InSiGeNbO8 (I-4m2)

InSiGeNbO8 was derived from InSi2VO8 (I-4m2; itself made from HfSiO4 by substitution) by replacing V by Nb, then replacing 50% of the Si by Ge in an ordered pattern.

Method
PBEsol: plane-wave DFT (Quantum ESPRESSO), gave the structure
HSE06@PBE: hybrid DFT (GPAW), at the PBEsol geometry
SevenNet-l3i5+D3(BJ): machine-learned potential, relaxed for itself

Computing times, on virtual CPUs of a shared server
Method | k-points | One run
PBEsol (Quantum ESPRESSO) | 6×6×6 | 3.1 min on 4 CPUs
mBJ (VASP) | 6×6×6 | not given
HSE06@PBE (GPAW) | 3×3×3 | not given
SevenNet-l3i5+D3(BJ) | n/a | under 1 s on 1 CPU
One run is the wall time to compute the 12-atom cell from scratch, at fixed geometry with those k-points, plus any analysis of its bands, orbitals and charges, which differs between methods.

The HSE06@PBE k-mesh misses a band edge, which was reached by a step of 0.10 eV along the PBEsol bands.

Structure
The crystal is tetragonal, I-4m2 (No. 119), with a = 6.558 Å, c = 6.135 Å. Its sites are O 8i (0.193, 0, 0.330), 8i (0, 0.318, 0.042); Ge 2c (0, 1/2, 1/4); Si 2b (0, 0, 1/2); Nb 2d (1/2, 0, 1/4); In 2a (0, 0, 0). Nb has 8 O at 2.07 to 2.15 Å; In has 8 O at 2.10 to 2.39 Å; Si has 4 O at 1.64 Å.

Properties
Property | Method and value
Band gap (eV) | PBEsol gives 2.92, HSE06@PBE gives 5.00
Formation energy (eV/atom) | PBEsol gives −2.213, SevenNet-l3i5+D3(BJ) gives −2.143
Volume per atom (Å³) | PBEsol gives 10.99, SevenNet-l3i5+D3(BJ) gives 11.28
Bulk modulus (GPa) | SevenNet-l3i5+D3(BJ) gives 202
Harmonic-mean electron mass (m_e) | PBEsol gives 1.372

In PBEsol the gap is indirect; the valence edge is mainly O p; the conduction edge is mainly Nb d. mBJ in the program VASP disagrees on the harmonic-mean electron mass, giving 2.442 m_e.

Stability
At 0 K, SevenNet-l3i5+D3(BJ) finds no imaginary vibration at the zone centre. Its PBEsol energy of mixing from InSi2NbO8 and InGe2NbO8 in the I-4m2 structure is +8 meV/atom.